Y3Al2InN6 (P31m)

Y3Al2InN6 was derived from GaAlN2 (P3m1) by replacing 33.3% of the Al by In in an ordered pattern, then replacing Ga by Y.

Method
PBEsol: plane-wave DFT (VASP), gave the structure
r2SCANh: hybrid DFT (VASP), at the PBEsol geometry
PET-OMat-S: machine-learned potential, relaxed for itself

Computing times, on virtual CPUs of a shared server
Method | k-points | One run
PBEsol (VASP) | 5×6×6 | 2.9 min on 1 CPU
LAK (VASP) | 5×6×6 | 3.3 min on 4 CPUs
r2SCANh (VASP) | 3×3×3 | 5 min on 6 CPUs
PET-OMat-S | n/a | under 1 s on 1 CPU
One run is the wall time to compute the 12-atom cell from scratch, at fixed geometry with those k-points, plus any analysis of its bands, orbitals and charges, which differs between methods.

Properties
Property | Method and value
Band gap (eV) | PBEsol gives 1.19, r2SCANh gives 2.26
Formation energy (eV/atom) | PBEsol gives −1.188, PET-OMat-S gives −1.134
Volume per atom (Å³) | PBEsol gives 14.79, PET-OMat-S gives 15.25
Mean static permittivity | PBEsol gives 12.9
Bulk modulus (GPa) | PBEsol gives 133, PET-OMat-S gives 122
Harmonic-mean electron mass (m_e) | PBEsol gives 0.229

In PBEsol the gap is indirect; the valence edge is mainly N p.

Stability
At 0 K, PBEsol finds no imaginary vibration at the zone centre.

Structure
The crystal is trigonal (P31m). Its primitive cell in POSCAR format:
Y3Al2InN6
1.0
0 0 5.4405
0 6.137 0
-5.3148 -3.0685 0
N In Al Y
6 1 2 3
Direct
0.0874 0 0.6294
0.0874 0.3706 0.3706
0.0874 0.6294 0
0.6146 0 0
0.6502 0.3333 0.6667
0.6502 0.6667 0.3333
0.0102 0 0
0.9925 0.3333 0.6667
0.9925 0.6667 0.3333
0.5122 0 0.6589
0.5122 0.3411 0.3411
0.5122 0.6589 0

Y has 4 N at 2.16 to 2.32 Å; Al has 4 N at 1.86 to 2.01 Å; In has 4 N at 2.15 to 2.31 Å.